ScGaAl2O6 (R3)

This crystal was derived from GaAlO3 (R-3; itself made from Ga2O3 by substitution) by replacing 50% of the Ga by Sc in an ordered pattern.

How was it computed?
We optimised the atoms and lattice with plane-wave LDA in VASP, keeping the symmetry. We then ran G0W0@PBE (VASP) on the result. For comparison we relaxed it with the machine-learned potential MACE-MPA-0+D3(BJ).

Computing times, on virtual CPUs of a shared server
Method | k-points | One run
LDA (VASP) | 7×7×7 | 2.8 min on 1 CPU
r2SCAN+rVV10 (VASP) | 7×7×7 | 7.6 min on 2 CPUs
HSE06 (VASP) | 4×4×4 | 16 min on 12 CPUs
G0W0@PBE (VASP) | 3×3×3 | 7.5 min on 12 CPUs
MACE-MPA-0+D3(BJ) | n/a | under 1 s on 1 CPU
One run is the wall time to compute the 10-atom cell from scratch, at fixed geometry with those k-points, plus any analysis of its bands, orbitals and charges, which differs between methods.

The G0W0@PBE gap is rough, as its k-mesh is coarse.

What does the calculation predict?
Property | Method and value
Band gap (eV) | LDA gives 4.67, G0W0@PBE gives 6.97
Formation energy (eV/atom) | LDA gives −3.258, MACE-MPA-0+D3(BJ) gives −3.059
Volume per atom (Å³) | LDA gives 9.35, MACE-MPA-0+D3(BJ) gives 9.61
Bulk modulus (GPa) | LDA gives 230, MACE-MPA-0+D3(BJ) gives 211
Harmonic-mean electron mass (m_e) | LDA gives 0.492
Shear modulus (GPa) | LDA gives 111, MACE-MPA-0+D3(BJ) gives 104

In LDA the gap is nearly direct; the valence edge is mainly O p.

What is known of its stability?
At 0 K, LDA finds no imaginary vibration at the zone centre. Its LDA energy of mixing from GaAlO3 and ScAlO3 in the R-3 structure is +9 meV/atom.

Where are the atoms?
Trigonal, R3 (No. 146, hexagonal axes), with a = 4.918 Å, c = 13.384 Å
O 9b (0.6605, 0.0213, 0.0787), 9b (0.0307, 0.3116, 0.2537)
Al 3a (0, 0, 0.6520), 3a (0, 0, 0.3480)
Sc 3a (0, 0, 0.8621)
Ga 3a (0, 0, 0.1408)